Relaxed structures: AlB4As5

Films of AlB4As5 with (11-20) faces were cut to different thicknesses. Each has the bulk's composition, and bare surfaces. Indices refer to the conventional cell of the ordered crystal (R3m). On the cubic axes of the simpler crystal in which B and Al aren't told apart, (11-20) is of the type {110}. The in-plane lattice was held at the bulk's, and all atoms relaxed.

The (11-20) surface of AlB4As5 (R3m), 3.5 Å film, relaxed in PBEsol (VASP):
20
Lattice="14.7344 0.0127 0 -0.8234 5.9575 0 0 0 14.7521" pbc="T T F"
As 3.913 1.548 5.887
As 12.239 2.383 6.541
As 6.188 3.978 6.531
As 0.059 4.595 6.459
As 9.627 0.222 6.571
B 5.548 2.102 6.965
B 11.497 0.65 7.221
B 14.113 2.836 7.178
B 8.054 4.428 7.184
Al 2.207 5.623 7.178
B 11.085 3.629 7.531
B 8.466 1.449 7.568
Al 2.619 2.644 7.574
B 13.701 5.815 7.574
B 5.137 5.08 7.787
As 6.599 0.999 8.221
As 9.215 3.201 8.181
As 11.827 5.361 8.211
As 0.471 1.617 8.293
As 3.501 4.527 8.865

The (11-20) surface of AlB4As5 (R3m), 5.3 Å film, relaxed in PBEsol (VASP):
30
Lattice="14.7344 0.0127 0 -0.8234 5.9575 0 0 0 16.5041" pbc="T T F"
As 3.907 1.643 5.979
As 9.543 0.296 6.406
As 12.046 2.606 6.402
As 6.288 3.898 6.406
As -0.327 4.962 6.374
Al 2.066 5.5 6.669
B 5.684 1.985 6.892
B 11.453 0.732 6.995
B 13.962 3.07 6.982
B 8.181 4.364 6.991
As 6.722 0.835 8.252
B 8.801 1.125 8.252
As 0.331 1.881 8.252
Al 2.906 2.074 8.252
As 9.257 3.167 8.252
B 11.324 3.445 8.252
As 3.513 4.397 8.252
B 5.559 4.722 8.252
As 11.712 5.503 8.252
B 13.779 5.792 8.252
B 11.453 0.732 9.509
B 13.962 3.07 9.522
B 8.181 4.364 9.513
B 5.684 1.985 9.613
Al 2.066 5.5 9.835
As 9.543 0.296 10.098
As 12.046 2.606 10.102
As 6.288 3.898 10.098
As -0.327 4.962 10.13
As 3.907 1.643 10.525

The (11-20) surface of AlB4As5 (R3m), 7.0 Å film, relaxed in PBEsol (VASP):
40
Lattice="14.7344 0.0127 0 -0.8234 5.9575 0 0 0 18.2562" pbc="T T F"
As 3.944 1.671 5.781
As -0.318 4.938 6.432
As 9.557 0.293 6.521
As 12.011 2.609 6.507
As 6.245 3.943 6.479
Al 2.097 5.558 6.584
B 5.668 1.993 6.849
B 13.95 3.036 7
B 8.159 4.356 7.035
B 11.482 0.708 7.056
Al 2.793 2.234 7.917
As 0.32 1.888 8.243
As 6.654 0.901 8.263
B 8.717 1.193 8.26
As 9.184 3.213 8.302
B 11.24 3.504 8.289
As 3.41 4.504 8.257
B 5.445 4.807 8.26
As 11.72 5.522 8.303
B 13.785 5.816 8.269
As 9.596 0.234 9.954
B 11.651 0.526 9.967
As 3.822 1.525 10
B 5.857 1.828 9.996
As 12.132 2.544 9.954
B 14.197 2.837 9.988
As 6.243 3.88 9.994
B 8.305 4.172 9.996
As -0.092 4.867 10.013
Al 2.381 5.213 10.339
B 8.57 1.377 11.221
B 11.07 3.687 11.2
B 14.362 0.057 11.256
B 5.256 4.972 11.407
Al 2.509 2.579 11.673
As 9.146 3.272 11.735
As 11.6 5.587 11.749
As 6.657 0.964 11.777
As 0.094 1.96 11.824
As 3.533 4.65 12.475
